Relaxed structures: Co3Pt

Hydrostatic pressure was applied to Co3Pt. The atoms and the lattice relaxed at each pressure.

Co3Pt (Pm-3m), at 5 GPa, spin-polarized, relaxed in PBEsol (VASP):
{"group": "Pm-3m", "cell": {"a": 3.581}, "sites": [["Co", "3c", 0, 0.5, 0.5], ["Pt", "1a", 0, 0, 0]]}

Co3Pt (Pm-3m), at 10 GPa, spin-polarized, relaxed in PBEsol (VASP):
{"group": "Pm-3m", "cell": {"a": 3.559}, "sites": [["Co", "3c", 0, 0.5, 0.5], ["Pt", "1a", 0, 0, 0]]}

Co3Pt (Pm-3m), at 15 GPa, spin-polarized, relaxed in PBEsol (VASP):
{"group": "Pm-3m", "cell": {"a": 3.539}, "sites": [["Co", "3c", 0, 0.5, 0.5], ["Pt", "1a", 0, 0, 0]]}

Co3Pt (Pm-3m), at 20 GPa, spin-polarized, relaxed in PBEsol (VASP):
{"group": "Pm-3m", "cell": {"a": 3.52}, "sites": [["Co", "3c", 0, 0.5, 0.5], ["Pt", "1a", 0, 0, 0]]}

Co3Pt (Pm-3m), at 20 GPa, spin-polarized, relaxed in r2SCAN (GPAW):
{"group": "Pm-3m", "cell": {"a": 3.565}, "sites": [["Co", "3c", 0, 0.5, 0.5], ["Pt", "1a", 0, 0, 0]]}
